Hexagonal Sc3Ir2Cd3 from first principles

This crystal was derived from Sc3Co2Zn3 (P-62m) by replacing Zn by Ag, then replacing Co by Ir, then replacing Ag by Cd.

r2SCAN: meta-GGA DFT (our DFT code), gave the structure
HSE06: hybrid DFT (our DFT code), relaxed for itself
PBEsol: plane-wave DFT (our DFT code), relaxed for itself

Computing times, on virtual CPUs of a shared AMD EPYC server
Method | k-points | One run
r2SCAN (our DFT code) | 6×6×11 | 66 s on 1 CPU
PBEsol (our DFT code) | 6×6×11 | 46 s on 1 CPU
r2SCAN+SOC (our DFT code) | 6×6×11 | 91 s on 2 CPUs
MS-B86bl (VASP) | 6×6×11 | not given
HSE06 (our DFT code) | 5×5×9 | 71 s on 6 CPUs
One run is the wall time to compute the 8-atom cell from scratch, at fixed geometry with those k-points, plus any analysis of its bands, orbitals and charges, which differs between methods.

HSE06 tends to make a metal's bands too wide and its moments too large, so a GGA is often nearer to measurement. The density of states is a broadened average over interpolated bands, and can be 20% or more from the value at the Fermi level itself.

The crystal is hexagonal (P-62m). Its primitive cell in fractional coordinates:
a, b, c = 7.511, 7.511, 3.179 Å; α, β, γ = 90°, 90°, 120°
Sc 0 0.5733 0
Sc 0.5733 0 0
Sc 0.4267 0.4267 0
Ir 0.6667 0.3333 0.5
Ir 0.3333 0.6667 0.5
Cd 0 0.2269 0.5
Cd 0.2269 0 0.5
Cd 0.7731 0.7731 0.5

Formation energy (eV/atom): r2SCAN gives −0.636, HSE06 gives −0.666, PBEsol gives −0.569
Volume per atom (Å³): r2SCAN gives 19.42, HSE06 gives 19.53, PBEsol gives 18.91
Bulk modulus (GPa): r2SCAN gives 106, HSE06 gives 105, PBEsol gives 109
Density of states at E_F (states/eV per atom): r2SCAN gives 0.60, HSE06 gives 0.48, PBEsol gives 0.68
Shear modulus (GPa): r2SCAN gives 42, HSE06 gives 45, PBEsol gives 43
Debye temperature from elasticity (K): r2SCAN gives 264, HSE06 gives 276, PBEsol gives 268

It has no band gap in r2SCAN. It has none in HSE06 either.

At 0 K, PBEsol finds no imaginary vibration at the zone centre.